Orthorhombic TiTaMoAl9 from first principles

TiTaMoAl9 was modelled from TiTaNbAl9 (Fmm2; itself made from TaAl3 by substitution) by replacing Nb by Mo.

Method
Structure relaxed by PBE in the program VASP. Also run on that structure: r2SCAN (VASP). Relaxed separately: the machine-learned potential MACE-MPA-0.

Computing times, on virtual CPUs of a shared server
Method | k-points | One run
PBE (VASP) | 8×8×8 | 4.9 min on 2 CPUs
r2SCAN (VASP) | 8×8×8 | 1.9 min on 12 CPUs
MACE-MPA-0 | n/a | under 1 s on 1 CPU
One run is the wall time to compute the 12-atom cell from scratch, at fixed geometry with those k-points, plus any analysis of its bands, orbitals and charges, which differs between methods.

The density of states is a broadened average over interpolated bands, and can be 20% or more from the value at the Fermi level itself.

Structure
The crystal is orthorhombic (Fmm2). Its primitive cell in POSCAR format:
TiTaMoAl9
1.0
-2.7089 4.2552 0
2.7089 4.2552 0
-2.7089 0 -8.1247
Al Ti Mo Ta
9 1 1 1
Direct
0.5009 0.4991 0.9982
0.4162 0.0838 0.1676
0.9162 0.5838 0.1676
0.8311 0.1689 0.3378
0.7498 0.7502 0.5004
0.2498 0.2502 0.5004
0.168 0.832 0.664
0.0838 0.4162 0.8323
0.5838 0.9162 0.8323
0.6675 0.3325 0.665
0.3347 0.6653 0.3305
0.998 0.002 0.004

Stability
At 0 K, MACE-MPA-0 finds no imaginary vibration in a supercell of 48 atoms.

Properties
Formation energy (eV/atom): PBE gives −0.353, MACE-MPA-0 gives −0.349
Volume per atom (Å³): PBE gives 15.61, MACE-MPA-0 gives 15.16
Bulk modulus (GPa): MACE-MPA-0 gives 148
Density of states within 0.4 eV of E_F (states/eV per atom): PBE gives 0.26, r2SCAN gives 0.22

It has no band gap in PBE, and the states at the Fermi level are mainly Ti d and Mo d.